Tetragonal YNi4B4 from first principles

The starting structure is that of YRh4B4 (P42/nmc), with Rh replaced by Ni.

VASP relaxed the atoms and the lattice in PBE, with PBE PAW potentials (B, Ni_pv, Y_sv), a 520 eV cutoff, Gaussian smearing of 0.1 eV and 5×5×4 k-points along the computed cell's own vectors. The spins are collinear and spin–orbit coupling is left out, so no moment has an orbital part. An atom's moment is the part within a sphere round it, so the atoms' moments needn't add up to the cell's.

Computing times, on virtual CPUs of a shared Intel Xeon server
Method | k-points | Work | Runs | Total CPU time
PBE (VASP) | 5×5×4 | 1 cell of 18 atoms, relaxed | 4 | 62 min
A total includes any relaxation, mostly from another method's geometry, and further runs for band edges, spin states, other properties or references, whose cells and meshes can differ.

The PBE formation energy is against the pure elements, each relaxed by the same method, and has no fitted corrections. In a test on known compounds, such values lay typically 0.05 eV per atom from measured enthalpies, and over 0.18 in one case of ten. It doesn't show whether the crystal is stable against other compounds.

The crystal is tetragonal (P42/nmc). Its 18-atom cell in extended XYZ format, in Å:
18
Lattice="5.0453 0 0 0 5.0453 0 0 0 7.0293" pbc="T T T"
B 0.863 2.523 4.646
B 2.523 4.182 2.383
B 4.182 2.523 4.646
B 2.523 0.863 2.383
B 0 1.66 1.132
B 0 3.386 1.132
B 1.66 0 5.897
B 3.386 0 5.897
Ni 3.785 2.523 2.574
Ni 2.523 1.26 4.455
Ni 0 1.262 6.089
Ni 0 3.783 6.089
Ni 1.262 0 0.941
Ni 3.783 0 0.941
Ni 2.523 3.785 4.455
Ni 1.26 2.523 2.574
Y 0 0 3.515
Y 2.523 2.523 0

Spin moments in μB, in the same order of atoms:
PBE: 0.00 0.00 0.00 0.00 0.00 0.00 0.00 0.00 0.00 0.00 0.00 0.00 0.00 0.00 0.00 0.00 0.00 0.00

Property | Method and value
Net spin moment of the 18-atom cell | PBE gives 0.00 μB
Formation energy | PBE gives −0.442 eV/atom
Volume | PBE gives 9.94 Å³ per atom

In PBE the state given has no atom with a moment of 0.1 μB or more, and no gap or one of under 0.1 eV. Its spins started with sizes of 1.5 μB on Ni. The crystal was first relaxed from a start with parallel spins, and two other patterns of signs were then tried at that geometry. Both ended with much the same moments as the first. An order that wasn't tried may lie lower. The relaxation kept the symmetry of the atoms and their starting spins. Any distortions of under 0.02 Å were then averaged out.